Relaxed structures: BeTe

In BeTe, a fraction x of the Be atoms was replaced by Mn. Every composition used one cell of 12 atoms with 6 of these sites, and the atoms and the lattice relaxed.

BeTe (started in F-43m), relaxed in LC-ωPBE:
{"group": "I-4m2", "cell": {"a": 3.947, "c": 5.584}, "sites": [["Be", "2b", 0, 0, 0.5], ["Te", "2d", 0, 0.5, 0.75]]}

MnBe5Te6 (Cm), spin-polarized, relaxed in PBEsol:
{"group": "Cm", "cell": {"a": 6.984, "b": 12.121, "c": 6.983, "beta": 109.5}, "sites": [["Be", "2a", 0.0015, 0.5, 0.5002], ["Be", "4b", 0.0011, 0.1705, 0.5004], ["Be", "4b", 0.4992, 0.1656, 0.9994], ["Mn", "2a", 0.4968, 0.5, 0.0012], ["Te", "2a", 0.3714, 0.5, 0.6016], ["Te", "2a", 0.3963, 0, 0.1311], ["Te", "4b", 0.3658, 0.3205, 0.131], ["Te", "4b", 0.3759, 0.1654, 0.6272]]}

MnBe5Te6 (Cm), spin-polarized, relaxed in r2SCAN:
{"group": "Cm", "cell": {"a": 7.068, "b": 12.264, "c": 7.065, "beta": 109.47}, "sites": [["Be", "2a", 0.0023, 0.5, 0.4996], ["Be", "4b", 0.0005, 0.1708, 0.4999], ["Be", "4b", 0.4993, 0.1656, 0.0001], ["Mn", "2a", 0.4972, 0.5, 0.0015], ["Te", "2a", 0.371, 0.5, 0.5998], ["Te", "2a", 0.3985, 0, 0.1314], ["Te", "4b", 0.3648, 0.3194, 0.1314], ["Te", "4b", 0.3759, 0.1653, 0.6274]]}

MnBeTe2 (Cm), spin-polarized, not the ground state, relaxed in PBEsol:
{"group": "Cm", "cell": {"a": 7.203, "b": 12.649, "c": 7.152, "beta": 107.71}, "sites": [["Be", "2a", 0.3372, 0, 0.003], ["Be", "4b", 0.3316, 0.1613, 0.4998], ["Mn", "2a", 0.338, 0.5, 0.5086], ["Mn", "4b", 0.3347, 0.3275, 0.996], ["Te", "2a", 0.1887, 0.5, 0.1146], ["Te", "2a", 0.2324, 0, 0.6403], ["Te", "4b", 0.1885, 0.3185, 0.6045], ["Te", "4b", 0.2221, 0.1527, 0.1414]]}

MnBeTe2 (Cm), spin-polarized, not the ground state, relaxed in r2SCAN:
{"group": "Cm", "cell": {"a": 7.315, "b": 12.833, "c": 7.258, "beta": 107.74}, "sites": [["Be", "2a", 0.3376, 0, 0.0041], ["Be", "4b", 0.3318, 0.1612, 0.4997], ["Mn", "2a", 0.337, 0.5, 0.5068], ["Mn", "4b", 0.335, 0.3273, 0.9967], ["Te", "2a", 0.1865, 0.5, 0.1127], ["Te", "2a", 0.2338, 0, 0.6407], ["Te", "4b", 0.1877, 0.3176, 0.6041], ["Te", "4b", 0.2231, 0.1519, 0.1424]]}

MnBeTe2 (Cm), spin-polarized, not the ground state, relaxed in LC-ωPBE:
{"group": "Cm", "cell": {"a": 7.247, "b": 12.729, "c": 7.183, "beta": 107.54}, "sites": [["Be", "2a", 0.3378, 0, 0.0038], ["Be", "4b", 0.3317, 0.1609, 0.4999], ["Mn", "2a", 0.3367, 0.5, 0.5067], ["Mn", "4b", 0.3356, 0.3268, 0.9968], ["Te", "2a", 0.185, 0.5, 0.1115], ["Te", "2a", 0.2356, 0, 0.6418], ["Te", "4b", 0.1857, 0.3164, 0.6026], ["Te", "4b", 0.2245, 0.1507, 0.1438]]}

Mn5BeTe6 (Cm), spin-polarized, not the ground state, relaxed in PBEsol:
{"group": "Cm", "cell": {"a": 7.498, "b": 13.018, "c": 7.523, "beta": 109.43}, "sites": [["Be", "2a", 0.3331, 0.5, 0.502], ["Mn", "2a", 0.3354, 0, 0.9951], ["Mn", "4b", 0.3316, 0.3393, 0.9972], ["Mn", "4b", 0.3332, 0.1678, 0.5037], ["Te", "2a", 0.1821, 0, 0.6148], ["Te", "2a", 0.2155, 0.5, 0.1551], ["Te", "4b", 0.2109, 0.1686, 0.1232], ["Te", "4b", 0.2162, 0.3462, 0.6174]]}

Mn5BeTe6 (Cm), spin-polarized, not the ground state, relaxed in r2SCAN:
{"group": "Cm", "cell": {"a": 7.644, "b": 13.272, "c": 7.655, "beta": 109.34}, "sites": [["Be", "2a", 0.3324, 0.5, 0.502], ["Mn", "2a", 0.3357, 0, 0.9961], ["Mn", "4b", 0.3326, 0.3395, 0.998], ["Mn", "4b", 0.3327, 0.1677, 0.5027], ["Te", "2a", 0.1801, 0, 0.6143], ["Te", "2a", 0.2164, 0.5, 0.1568], ["Te", "4b", 0.2109, 0.1687, 0.1225], ["Te", "4b", 0.2164, 0.3471, 0.6171]]}

MnTe (F-43m), spin-polarized, relaxed in HSE06:
{"group": "F-43m", "cell": {"a": 6.419}, "sites": [["Mn", "4b", 0, 0, 0.5], ["Te", "4c", 0.25, 0.25, 0.25]]}
